Relaxed structures: SrMgScCd

Films of SrMgScCd with (110) faces were cut to different thicknesses. Each has the bulk's composition, and bare surfaces. The in-plane lattice was held at the bulk's, and all atoms relaxed.

The (110) surface of SrMgScCd (P4mm), 5.2 Å film, relaxed in LDA (Quantum ESPRESSO):
8
Lattice="7.5916 0 0 0 5.2035 0 0 0 15.6097" pbc="T T F"
Sr 1.781 0 6.253
Cd 7.305 2.602 6.495
Mg 4.07 2.602 6.583
Sc 5.823 0 6.788
Sc 5.823 2.602 8.822
Mg 4.07 0 9.027
Cd 7.305 0 9.115
Sr 1.781 2.602 9.357

The (110) surface of SrMgScCd (P4mm), 7.8 Å film, relaxed in LDA (Quantum ESPRESSO):
12
Lattice="7.5916 0 0 0 5.2035 0 0 0 18.2194" pbc="T T F"
Sr 1.772 0 6.073
Mg 4.162 2.602 6.606
Cd 7.222 2.602 6.604
Sc 5.823 0 6.901
Mg 3.85 0 9.11
Cd 7.58 0 9.11
Sr 1.808 2.602 9.11
Sc 5.742 2.602 9.11
Sc 5.823 0 11.319
Mg 4.162 2.602 11.614
Cd 7.222 2.602 11.615
Sr 1.772 0 12.147

The (110) surface of SrMgScCd (P4mm), 10.4 Å film, relaxed in LDA (Quantum ESPRESSO):
16
Lattice="7.5916 0 0 0 5.2035 0 0 0 20.8292" pbc="T T F"
Sr 1.767 0 6.087
Mg 4.203 2.602 6.545
Cd 7.178 2.602 6.561
Sc 5.818 0 6.87
Sr 1.82 2.602 8.94
Sc 5.79 2.602 9.118
Mg 4.012 0 9.167
Cd 7.37 0 9.213
Cd 7.37 2.602 11.616
Sc 5.79 0 11.711
Mg 4.012 2.602 11.663
Sr 1.82 0 11.889
Sc 5.818 2.602 13.959
Mg 4.203 0 14.284
Cd 7.178 0 14.268
Sr 1.767 2.602 14.742
